Crystal record: Mg2Au3Ag3Hg (Cm)

This crystal was derived from Mg2Au3Ag4 (C2/m) by replacing 25% of the Ag by Hg in an ordered pattern.

VASP relaxed the cell in PBEsol, with PBE PAW potentials (Mg, Ag, Au, Hg), a 450 eV cutoff, Gaussian smearing of 0.1 eV. A copy was also relaxed with the machine-learned potential MACE-MPA-0 and r2SCAN (VASP).

Computing times, on virtual CPUs of a shared Intel Xeon server
Method | k-points | One run
PBEsol (VASP) | 9×9×4 | 4.7 min on 1 CPU
r2SCAN-L (VASP) | 9×9×4 | 3 min on 4 CPUs
r2SCAN (VASP) | 9×9×4 | 2.3 min on 6 CPUs
MACE-MPA-0 | n/a | under 1 s on 1 CPU
One run is the wall time to compute the 9-atom cell from scratch, at fixed geometry with those k-points, plus any analysis of its bands, orbitals and charges, which differs between methods.

The density of states is a broadened average over interpolated bands, and can be 20% or more from the value at the Fermi level itself.

Property | Method and value
Formation energy (eV/atom) | PBEsol gives −0.274, MACE-MPA-0 gives −0.250, r2SCAN gives −0.248
Volume per atom (Å³) | PBEsol gives 17.32, MACE-MPA-0 gives 18.42, r2SCAN gives 17.83
Bulk modulus (GPa) | MACE-MPA-0 gives 81
Density of states within 0.4 eV of E_F (states/eV per atom) | PBEsol gives 0.28, r2SCAN gives 0.27

It has no band gap in PBEsol.

At 0 K, MACE-MPA-0 finds no imaginary vibration in a supercell of 72 atoms.

Monoclinic, Cm (No. 8), with a = 9.420 Å, b = 4.029 Å, c = 8.812 Å, β = 111.2°
Mg 2a (0.667, 0, 0.221), 2a (0.334, 0, 0.776)
Hg 2a (0.997, 0, 0.332)
Ag 2a (0.002, 0, 0.670), 2a (0.665, 0, 0.890), 2a (0.331, 0, 0.103)
Au 2a (0.001, 0, 0.997), 2a (0.672, 0, 0.565), 2a (0.331, 0, 0.445)